Relaxed structures: CuZr2Sb3

Biaxial strain was applied to CuZr2Sb3 in the (001) plane. Positive strain is tensile. The atoms and the rest of the lattice relaxed, so that the only stress is the imposed one.

CuZr2Sb3 (P-4m2), relaxed in r2SCAN+rVV10 (VASP):
{"group": "P-4m2", "cell": {"a": 3.917, "c": 8.604}, "sites": [["Cu", "1a", 0, 0, 0], ["Sb", "1b", 0.5, 0.5, 0], ["Sb", "2g", 0, 0.5, 0.3773], ["Zr", "2g", 0, 0.5, 0.7369]]}

CuZr2Sb3 (P-4m2), -1% biaxial strain in the (001) plane, relaxed in PBEsol (VASP):
{"group": "P-4m2", "cell": {"a": 3.84, "c": 8.629}, "sites": [["Cu", "1a", 0, 0, 0], ["Sb", "1b", 0.5, 0.5, 0], ["Sb", "2g", 0, 0.5, 0.3812], ["Zr", "2g", 0, 0.5, 0.738]]}

CuZr2Sb3 (P-4m2), -1% biaxial strain in the (001) plane, relaxed in LDA (CP2K):
{"group": "P-4m2", "cell": {"a": 3.827, "c": 8.549}, "sites": [["Cu", "1a", 0, 0, 0], ["Sb", "1b", 0.5, 0.5, 0], ["Sb", "2g", 0, 0.5, 0.3793], ["Zr", "2g", 0, 0.5, 0.7382]]}

CuZr2Sb3 (P-4m2), +1% biaxial strain in the (001) plane, relaxed in PBEsol (VASP):
{"group": "P-4m2", "cell": {"a": 3.917, "c": 8.478}, "sites": [["Cu", "1a", 0, 0, 0], ["Sb", "1b", 0.5, 0.5, 0], ["Sb", "2g", 0, 0.5, 0.3762], ["Zr", "2g", 0, 0.5, 0.7373]]}

CuZr2Sb3 (P-4m2), +1% biaxial strain in the (001) plane, relaxed in LDA (CP2K):
{"group": "P-4m2", "cell": {"a": 3.904, "c": 8.403}, "sites": [["Cu", "1a", 0, 0, 0], ["Sb", "1b", 0.5, 0.5, 0], ["Sb", "2g", 0, 0.5, 0.375], ["Zr", "2g", 0, 0.5, 0.7379]]}

CuZr2Sb3 (P-4m2), +2% biaxial strain in the (001) plane, relaxed in PBEsol (VASP):
{"group": "P-4m2", "cell": {"a": 3.956, "c": 8.406}, "sites": [["Cu", "1a", 0, 0, 0], ["Sb", "1b", 0.5, 0.5, 0], ["Sb", "2g", 0, 0.5, 0.374], ["Zr", "2g", 0, 0.5, 0.7373]]}

CuZr2Sb3 (P-4m2), +2% biaxial strain in the (001) plane, relaxed in r2SCAN+rVV10 (VASP):
{"group": "P-4m2", "cell": {"a": 3.995, "c": 8.469}, "sites": [["Cu", "1a", 0, 0, 0], ["Sb", "1b", 0.5, 0.5, 0], ["Sb", "2g", 0, 0.5, 0.3736], ["Zr", "2g", 0, 0.5, 0.7367]]}

CuZr2Sb3 (P-4m2), +2% biaxial strain in the (001) plane, relaxed in LDA (CP2K):
{"group": "P-4m2", "cell": {"a": 3.943, "c": 8.335}, "sites": [["Cu", "1a", 0, 0, 0], ["Sb", "1b", 0.5, 0.5, 0], ["Sb", "2g", 0, 0.5, 0.3731], ["Zr", "2g", 0, 0.5, 0.7379]]}

CuZr2Sb3 (P-4m2), +2% biaxial strain in the (001) plane, other dimensions held, relaxed in PBEsol (VASP):
{"group": "P-4m2", "cell": {"a": 3.956, "c": 8.553}, "sites": [["Cu", "1a", 0, 0, 0], ["Sb", "1b", 0.5, 0.5, 0], ["Sb", "2g", 0, 0.5, 0.3755], ["Zr", "2g", 0, 0.5, 0.7373]]}

CuZr2Sb3 (P-4m2), +2% biaxial strain in the (001) plane, other dimensions held, relaxed in LDA (CP2K):
{"group": "P-4m2", "cell": {"a": 3.943, "c": 8.475}, "sites": [["Cu", "1a", 0, 0, 0], ["Sb", "1b", 0.5, 0.5, 0], ["Sb", "2g", 0, 0.5, 0.3743], ["Zr", "2g", 0, 0.5, 0.7379]]}
